Relaxed structures: W2NiP3

Films of W2NiP3 with (100) faces were cut to different thicknesses. Each has the bulk's composition, and bare surfaces. The in-plane lattice was held at the bulk's, and all atoms relaxed.

W2NiP3 (C2/m), relaxed in r2SCAN:
{"group": "C2/m", "cell": {"a": 12.579, "b": 3.267, "c": 8.471, "beta": 105.14}, "sites": [["Ni", "2a", 0, 0, 0], ["Ni", "2d", 0, 0.5, 0.5], ["P", "4i", 0.0193, 0, 0.3099], ["P", "4i", 0.1254, 0.5, 0.0632], ["P", "4i", 0.1815, 0.5, 0.6553], ["W", "4i", 0.1748, 0, 0.8755], ["W", "4i", 0.1774, 0.5, 0.3687]]}

W2NiP3 (C2/m), relaxed in PBEsol:
{"group": "C2/m", "cell": {"a": 12.525, "b": 3.213, "c": 8.468, "beta": 104.69}, "sites": [["Ni", "2a", 0, 0, 0], ["Ni", "2d", 0, 0.5, 0.5], ["P", "4i", 0.0184, 0, 0.3059], ["P", "4i", 0.1255, 0.5, 0.0674], ["P", "4i", 0.1789, 0.5, 0.6547], ["W", "4i", 0.1745, 0, 0.8757], ["W", "4i", 0.1773, 0.5, 0.3687]]}

W2NiP3 (C2/m), relaxed in r2SCAN+SOC:
{"group": "C2/m", "cell": {"a": 12.576, "b": 3.268, "c": 8.469, "beta": 105.11}, "sites": [["Ni", "2a", 0, 0, 0], ["Ni", "2d", 0, 0.5, 0.5], ["P", "4i", 0.0193, 0, 0.31], ["P", "4i", 0.1252, 0.5, 0.0634], ["P", "4i", 0.1812, 0.5, 0.6553], ["W", "4i", 0.1748, 0, 0.8755], ["W", "4i", 0.1775, 0.5, 0.3687]]}

The (100) surface of W2NiP3 (C2/m), 6.1 Å film, relaxed in r2SCAN:
12
Lattice="3.2672 0 0 0 8.4702 0 0 0 17.334" pbc="T T F"
P 0 2.552 6.287
P 0 7.383 6.568
W 1.634 0.761 6.745
W 0 4.946 6.747
P 1.634 4.598 8.304
Ni 0 2.647 8.667
Ni 1.634 6.882 8.667
P 1.634 0.695 9.03
W 0 0.347 10.586
W 1.634 4.533 10.589
P 0 6.381 10.766
P 0 2.742 11.047

The (100) surface of W2NiP3 (C2/m), 6.1 Å film, relaxed in PBEsol:
12
Lattice="3.2134 0 0 0 8.4684 0 0 0 17.334" pbc="T T F"
P 0 2.631 6.293
P 0 7.428 6.606
W 1.607 0.821 6.724
W 0 5.016 6.773
P 1.607 4.574 8.335
Ni 0 2.646 8.667
Ni 1.607 6.88 8.667
P 1.607 0.718 8.999
W 0 0.276 10.561
W 1.607 4.472 10.61
P 0 6.332 10.728
P 0 2.661 11.041

The (100) surface of W2NiP3 (C2/m), 6.1 Å film, relaxed in r2SCAN+SOC:
12
Lattice="3.2678 0 0 0 8.4689 0 0 0 17.334" pbc="T T F"
P 0 2.555 6.288
P 0 7.38 6.56
W 1.634 0.758 6.731
W 0 4.95 6.756
P 1.634 4.591 8.316
Ni 0 2.646 8.667
Ni 1.634 6.881 8.667
P 1.634 0.701 9.018
W 0 0.343 10.578
W 1.634 4.535 10.603
P 0 6.382 10.774
P 0 2.738 11.046

The (100) surface of W2NiP3 (C2/m), 12.1 Å film, relaxed in r2SCAN:
24
Lattice="3.2672 0 0 0 8.4702 0 0 0 23.3916" pbc="T T F"
P 0 2.37 6.275
P 0 7.173 6.66
W 1.634 0.606 6.827
W 0 4.746 6.936
P 1.634 4.39 8.514
Ni 1.634 6.685 8.453
Ni 0 2.316 8.551
P 1.634 0.788 9.089
P 0 7.008 10.066
P 0 3.372 10.697
W 0 0.928 10.937
W 1.634 5.278 10.851
W 1.634 2.777 12.455
W 0 6.897 12.54
P 1.634 0.333 12.694
P 1.634 5.167 13.325
P 0 2.917 14.302
Ni 1.634 1.389 14.841
Ni 0 5.49 14.938
P 0 7.785 14.878
W 1.634 7.429 16.456
W 0 3.099 16.565
P 1.634 5.002 16.731
P 1.634 1.335 17.117

The (100) surface of W2NiP3 (C2/m), 12.1 Å film, relaxed in PBEsol:
24
Lattice="3.2134 0 0 0 8.4684 0 0 0 23.3916" pbc="T T F"
P 0 2.388 6.288
P 0 7.161 6.681
W 1.607 0.606 6.834
W 0 4.749 6.964
Ni 1.607 6.667 8.454
Ni 0 2.309 8.553
P 1.607 4.328 8.56
P 1.607 0.719 9.103
P 0 7.015 10.065
P 0 3.357 10.67
W 0 0.918 10.937
W 1.607 5.266 10.854
W 1.607 2.786 12.455
W 0 6.907 12.538
P 1.607 0.347 12.722
P 1.607 5.158 13.326
P 0 2.985 14.289
Ni 1.607 1.395 14.838
P 0 7.845 14.832
Ni 0 5.506 14.938
W 1.607 7.423 16.427
W 0 3.098 16.558
P 1.607 5.011 16.711
P 1.607 1.316 17.103

The (100) surface of W2NiP3 (C2/m), 12.1 Å film, relaxed in r2SCAN+SOC:
24
Lattice="3.2678 0 0 0 8.4689 0 0 0 23.3916" pbc="T T F"
P 0 2.372 6.275
P 0 7.174 6.658
W 1.634 0.608 6.826
W 0 4.752 6.934
P 1.634 4.386 8.516
Ni 1.634 6.685 8.45
Ni 0 2.323 8.552
P 1.634 0.789 9.09
P 0 7.005 10.065
P 0 3.372 10.699
W 0 0.929 10.936
W 1.634 5.276 10.853
W 1.634 2.775 12.455
W 0 6.897 12.539
P 1.634 0.332 12.693
P 1.634 5.168 13.326
P 0 2.916 14.301
Ni 1.634 1.381 14.84
Ni 0 5.489 14.941
P 0 7.787 14.876
W 1.634 7.421 16.457
W 0 3.096 16.566
P 1.634 4.999 16.733
P 1.634 1.332 17.117

The (100) surface of W2NiP3 (C2/m), 18.2 Å film, relaxed in r2SCAN:
36
Lattice="3.2672 0 0 0 8.4702 0 0 0 29.4491" pbc="T T F"
P 0 2.383 6.238
P 0 7.187 6.658
W 1.634 0.623 6.8
W 0 4.757 6.912
Ni 1.634 6.693 8.423
Ni 0 2.351 8.505
P 1.634 4.385 8.496
P 1.634 0.844 9.058
P 0 7.028 10.055
P 0 3.388 10.795
W 1.634 5.306 10.808
W 0 0.969 10.893
P 1.634 0.325 12.587
W 1.634 2.766 12.563
W 0 6.918 12.572
P 1.634 5.168 13.206
P 0 2.755 14.494
Ni 1.634 1.058 14.725
Ni 0 5.293 14.725
P 0 7.831 14.955
P 1.634 5.419 16.243
P 1.634 1.791 16.862
W 0 3.669 16.878
W 1.634 7.821 16.886
W 0 1.148 18.556
W 1.634 5.28 18.642
P 0 7.199 18.654
P 0 3.558 19.395
P 1.634 1.272 20.391
Ni 0 8.236 20.944
Ni 1.634 3.893 21.026
P 1.634 6.201 20.953
W 0 5.83 22.537
W 1.634 1.493 22.649
P 0 3.4 22.791
P 0 8.203 23.211

The (100) surface of W2NiP3 (C2/m), 18.2 Å film, relaxed in PBEsol:
36
Lattice="3.2134 0 0 0 8.4684 0 0 0 29.4491" pbc="T T F"
P 0 2.38 6.264
P 0 7.154 6.679
W 1.607 0.601 6.813
W 0 4.737 6.948
Ni 1.607 6.658 8.429
Ni 0 2.317 8.525
P 1.607 4.303 8.548
P 1.607 0.739 9.079
P 0 7.008 10.061
P 0 3.347 10.764
W 1.607 5.27 10.816
W 0 0.928 10.903
P 1.607 0.303 12.623
W 1.607 2.743 12.566
W 0 6.898 12.582
P 1.607 5.117 13.205
P 0 2.782 14.503
Ni 1.607 1.058 14.725
Ni 0 5.292 14.725
P 0 7.802 14.946
P 1.607 5.467 16.244
P 1.607 1.813 16.826
W 0 3.687 16.867
W 1.607 7.841 16.883
W 0 1.188 18.547
W 1.607 5.315 18.633
P 0 7.238 18.685
P 0 3.576 19.388
P 1.607 1.376 20.37
P 1.607 6.281 20.901
Ni 0 8.267 20.924
Ni 1.607 3.926 21.02
W 0 5.848 22.501
W 1.607 1.514 22.636
P 0 3.431 22.77
P 0 8.204 23.186

The (100) surface of W2NiP3 (C2/m), 18.2 Å film, relaxed in r2SCAN+SOC:
36
Lattice="3.2678 0 0 0 8.4689 0 0 0 29.4491" pbc="T T F"
P 0 2.383 6.24
P 0 7.184 6.656
W 1.634 0.622 6.8
W 0 4.759 6.911
Ni 1.634 6.689 8.42
Ni 0 2.356 8.508
P 1.634 4.377 8.499
P 1.634 0.844 9.06
P 0 7.025 10.053
P 0 3.386 10.794
W 1.634 5.303 10.809
W 0 0.967 10.895
P 1.634 0.321 12.589
W 1.634 2.762 12.562
W 0 6.915 12.57
P 1.634 5.163 13.208
P 0 2.753 14.495
Ni 1.634 1.058 14.725
Ni 0 5.292 14.725
P 0 7.832 14.955
P 1.634 5.421 16.242
P 1.634 1.795 16.86
W 0 3.67 16.879
W 1.634 7.822 16.887
W 0 1.149 18.554
W 1.634 5.282 18.64
P 0 7.199 18.655
P 0 3.56 19.396
P 1.634 1.272 20.389
Ni 0 8.229 20.941
Ni 1.634 3.896 21.029
P 1.634 6.208 20.95
W 0 5.826 22.538
W 1.634 1.494 22.65
P 0 3.401 22.793
P 0 8.202 23.209
